Relaxed structures: Sr4TaSbN2O6

In Sr4TaSbN2O6, every Sb atom was replaced by V or Nb. Each began in the structure of Sr4TaSbN2O6, and the atoms and the lattice relaxed within its symmetry.

Sr4TaSbN2O6 (Amm2), relaxed in PBEsol (VASP):
{"group": "Amm2", "cell": {"a": 5.703, "b": 12.458, "c": 5.759}, "sites": [["N", "4c", 0.2501, 0, 0.5023], ["O", "4c", 0.2474, 0, 0.0036], ["O", "4d", 0, 0.1626, 0.2284], ["O", "4e", 0.5, 0.1605, 0.7835], ["Sb", "2a", 0, 0, 0.2568], ["Sr", "4d", 0, 0.1443, 0.7634], ["Sr", "4e", 0.5, 0.1454, 0.2284], ["Ta", "2b", 0.5, 0, 0.7238]]}

Sr4TaVN2O6 (Amm2), relaxed in PBEsol (VASP):
{"group": "Amm2", "cell": {"a": 5.566, "b": 12.44, "c": 5.63}, "sites": [["N", "4c", 0.2416, 0, 0.4909], ["O", "4c", 0.25, 0, 0.9958], ["O", "4d", 0, 0.1552, 0.2323], ["O", "4e", 0.5, 0.162, 0.746], ["Sr", "4d", 0, 0.1461, 0.7734], ["Sr", "4e", 0.5, 0.1423, 0.2432], ["Ta", "2b", 0.5, 0, 0.7469], ["V", "2a", 0, 0, 0.2899]]}

Sr4TaVN2O6 (Amm2), relaxed in r2SCAN (VASP):
{"group": "Amm2", "cell": {"a": 5.591, "b": 12.534, "c": 5.66}, "sites": [["N", "4c", 0.2414, 0, 0.4905], ["O", "4c", 0.2514, 0, 0.9939], ["O", "4d", 0, 0.1546, 0.2334], ["O", "4e", 0.5, 0.1612, 0.7457], ["Sr", "4d", 0, 0.1464, 0.7743], ["Sr", "4e", 0.5, 0.1428, 0.2425], ["Ta", "2b", 0.5, 0, 0.747], ["V", "2a", 0, 0, 0.2922]]}

Sr4TaNbN2O6 (Amm2), relaxed in PBEsol (VASP):
{"group": "Amm2", "cell": {"a": 5.708, "b": 12.417, "c": 5.774}, "sites": [["N", "4c", 0.2504, 0, 0.4986], ["Nb", "2a", 0, 0, 0.2723], ["O", "4c", 0.2509, 0, 0.9971], ["O", "4d", 0, 0.161, 0.2208], ["O", "4e", 0.5, 0.1616, 0.7742], ["Sr", "4d", 0, 0.144, 0.7731], ["Sr", "4e", 0.5, 0.1435, 0.2313], ["Ta", "2b", 0.5, 0, 0.7374]]}

Sr4TaNbN2O6 (Amm2), relaxed in r2SCAN (VASP):
{"group": "Amm2", "cell": {"a": 5.727, "b": 12.53, "c": 5.79}, "sites": [["N", "4c", 0.2503, 0, 0.4987], ["Nb", "2a", 0, 0, 0.2747], ["O", "4c", 0.2518, 0, 0.9964], ["O", "4d", 0, 0.1604, 0.2233], ["O", "4e", 0.5, 0.1608, 0.7706], ["Sr", "4d", 0, 0.1445, 0.7736], ["Sr", "4e", 0.5, 0.1441, 0.2315], ["Ta", "2b", 0.5, 0, 0.737]]}
